Relaxed structures: Mg3Y3IrPt2

One point defect at a time was put into Mg3Y3IrPt2: Pt-on-Mg antisite; Mg-on-Y antisite; Pt vacancy. The perfect cell has 27 atoms. Its lattice was held, and the atoms relaxed.

A neutral Pt-on-Mg antisite in Mg3Y3IrPt2 (P31m), 27-atom cell, relaxed in r2SCAN:
27
Lattice="3.6588 -6.3373 4.0833 3.6588 6.3373 4.0833 -7.3176 0 4.0833" pbc="T T T"
Mg 0.884 -1.501 2.047
Pt -1.765 0 1.997
Mg 0.884 1.501 2.047
Y -1.498 -2.45 4.022
Y -4.282 0 3.975
Y -1.498 2.45 4.022
Ir 0.066 0 4.143
Y 2.947 0 4.123
Y 2.165 -3.878 4.172
Y 2.165 3.878 4.172
Pt -0.084 -4.125 6.095
Pt -3.699 -2.092 6.12
Pt -3.699 2.092 6.12
Pt -0.084 4.125 6.095
Pt 3.675 -2.121 6.164
Mg 0.904 -1.526 6.167
Mg -1.791 0 6.168
Mg 0.904 1.526 6.167
Pt 3.675 2.121 6.164
Y -1.512 -2.574 8.147
Y -1.512 2.574 8.147
Ir -0.027 0 8.176
Y 3.059 0 8.25
Mg 0.88 -1.577 10.157
Mg -1.756 0 10.187
Mg 0.88 1.577 10.157
Ir 0.118 0 12.171

A neutral Pt-on-Mg antisite in Mg3Y3IrPt2 (P31m), 27-atom cell, relaxed in PBEsol:
27
Lattice="3.633 -6.2925 4.0455 3.633 6.2925 4.0455 -7.266 0 4.0455" pbc="T T T"
Mg 0.883 -1.509 2.029
Pt -1.764 0 1.987
Mg 0.883 1.509 2.029
Y -4.256 0 3.946
Y -1.488 -2.437 3.987
Y -1.488 2.437 3.987
Y 2.151 -3.85 4.131
Ir 0.053 0 4.095
Y 2.922 0 4.079
Y 2.151 3.85 4.131
Pt -0.073 -4.112 6.04
Pt -0.073 4.112 6.04
Pt -3.671 -2.08 6.067
Pt 3.65 -2.103 6.102
Mg 0.903 -1.529 6.103
Mg -1.791 0 6.105
Mg 0.903 1.529 6.103
Pt -3.671 2.08 6.067
Pt 3.65 2.103 6.102
Y -1.494 -2.552 8.071
Ir -0.02 0 8.1
Y -1.494 2.552 8.071
Y 3.03 0 8.167
Mg 0.881 -1.574 10.069
Mg -1.76 0 10.096
Mg 0.881 1.574 10.069
Ir 0.098 0 12.071

A neutral Mg-on-Y antisite in Mg3Y3IrPt2 (P31m), 27-atom cell, relaxed in r2SCAN:
27
Lattice="3.6588 -6.3373 4.0833 3.6588 6.3373 4.0833 -7.3176 0 4.0833" pbc="T T T"
Mg 0.874 -1.539 2.029
Mg -1.825 0 1.974
Mg 0.874 1.539 2.029
Y 2.192 -3.767 4.075
Y -1.454 -2.573 4.083
Ir -7.272 0 4.058
Y -4.35 0 4.078
Ir -0.004 0 4.079
Y 2.946 0 4.074
Y -1.454 2.573 4.083
Y 2.192 3.767 4.075
Pt 0.025 -4.196 6.136
Pt -3.659 -2.121 6.107
Pt 3.646 -2.118 6.131
Mg -1.779 0 6.12
Pt -3.659 2.121 6.107
Pt 3.646 2.118 6.131
Pt 0.025 4.196 6.136
Mg 0.92 -1.497 6.187
Mg 5.473 0 6.193
Mg 0.92 1.497 6.187
Y -1.492 -2.559 8.175
Ir -0.106 0 8.197
Mg 2.939 0 8.185
Y -1.492 2.559 8.175
Mg 0.939 -1.511 10.159
Mg 0.939 1.511 10.159

A neutral Mg-on-Y antisite in Mg3Y3IrPt2 (P31m), 27-atom cell, relaxed in PBEsol:
27
Lattice="3.633 -6.2925 4.0455 3.633 6.2925 4.0455 -7.266 0 4.0455" pbc="T T T"
Mg 0.879 -1.54 2.011
Mg -1.818 0 1.962
Mg 0.879 1.54 2.011
Y 2.177 -3.742 4.038
Y -1.443 -2.55 4.045
Y -4.324 0 4.038
Ir -0.001 0 4.041
Y 2.923 0 4.036
Y -1.443 2.55 4.045
Y 2.177 3.742 4.038
Pt 0.025 -4.164 6.081
Pt -3.633 -2.105 6.051
Pt 3.621 -2.106 6.073
Mg 0.915 -1.499 6.126
Mg -1.783 0 6.062
Mg 5.422 0 6.133
Mg 0.915 1.499 6.126
Pt -3.633 2.105 6.051
Pt 3.621 2.106 6.073
Pt 0.025 4.164 6.081
Y -1.478 -2.537 8.099
Ir -0.105 0 8.122
Mg 2.916 0 8.111
Y -1.478 2.537 8.099
Mg 0.935 -1.516 10.069
Mg 0.935 1.516 10.069
Ir 0.04 0 12.113

A neutral Pt vacancy in Mg3Y3IrPt2 (P31m), 27-atom cell, relaxed in r2SCAN:
{"group": "R3", "cell": {"a": 12.675, "c": 12.25}, "sites": [["Ir", "9b", 0.0035, 0.3339, 0.6666], ["Mg", "9b", 0.16, 0.4129, 0.4987], ["Mg", "9b", 0.16, 0.4111, 0.835], ["Mg", "9b", 0.1615, 0.4151, 0.1662], ["Pt", "3a", 0, 0, 0.1668], ["Pt", "3a", 0, 0, 0.5005], ["Pt", "9b", 0.0043, 0.6674, 0.4997], ["Y", "9b", 0.0624, 0.8604, 0.6613], ["Y", "9b", 0.0631, 0.8623, 0.0066], ["Y", "9b", 0.0635, 0.8639, 0.3323]]}

A neutral Pt vacancy in Mg3Y3IrPt2 (P31m), 27-atom cell, relaxed in PBEsol:
{"group": "R3", "cell": {"a": 12.585, "c": 12.137}, "sites": [["Ir", "9b", 0.0042, 0.3344, 0.6665], ["Mg", "9b", 0.1616, 0.4121, 0.8355], ["Mg", "9b", 0.1624, 0.4153, 0.1662], ["Mg", "9b", 0.1625, 0.416, 0.4982], ["Pt", "3a", 0, 0, 0.1675], ["Pt", "3a", 0, 0, 0.5002], ["Pt", "9b", 0.0042, 0.6671, 0.4997], ["Y", "9b", 0.0633, 0.8623, 0.007], ["Y", "9b", 0.0633, 0.8603, 0.6604], ["Y", "9b", 0.0641, 0.864, 0.3328]]}
